In6Ga4P6Sb3As (Pm)

In6Ga4P6Sb3As was modelled from In3Ga2P3As2 (R3m; itself made from InP by substitution) by replacing 75% of the As by Sb in an ordered pattern.

How was it computed?
Structure relaxed by PBE in the program VASP. Relaxed separately: the machine-learned potential PET-MAD-S 1.6.

Computing times, on virtual CPUs of a shared server
Method | k-points | One run
PBE (VASP) | 5×3×1 | 5.8 min on 2 CPUs
rSCAN (VASP) | 5×3×1 | 11 min on 4 CPUs
PET-MAD-S 1.6 | n/a | under 1 s on 1 CPU
One run is the wall time to compute the 20-atom cell from scratch, at fixed geometry with those k-points, plus any analysis of its bands, orbitals and charges, which differs between methods.

The formation energy's elemental references include orthorhombic P.

What does the calculation predict?
Property | PBE | PET-MAD-S 1.6
Formation energy (eV/atom) | −0.184 | −0.301
Volume per atom (Å³) | 27.28 | 26.36
Bulk modulus (GPa) | n/a | 59

It has no band gap in PBE. Local-orbital PBE in the program CP2K has no result, as its relaxation didn't settle in 14 steps.

What is known of its stability?
At 0 K, PET-MAD-S 1.6 finds no imaginary vibration in a supercell of 40 atoms.

Where are the atoms?
The crystal is monoclinic (Pm). Its primitive cell in fractional coordinates:
a, b, c = 4.252, 7.37, 17.582 Å; α, β, γ = 98.01°, 90°, 90°
P 0 0.948 0.8407
P 0.5 0.4442 0.8437
P 0.5 0.0482 0.6434
P 0 0.5481 0.6464
P 0 0.7504 0.2611
P 0.5 0.2564 0.2587
Ga 0 0.2026 0.6055
Ga 0.5 0.7016 0.6078
Ga 0 0.7977 0.3978
Ga 0.5 0.3015 0.3958
Sb 0 0.1507 0.4505
Sb 0.5 0.6504 0.4535
Sb 0.5 0.8506 0.0541
As 0 0.3514 0.0521
In 0 0.0102 0.9875
In 0.5 0.4859 0.9912
In 0.5 0.0974 0.7915
In 0 0.5963 0.7952
In 0.5 0.9064 0.2162
In 0 0.4019 0.2072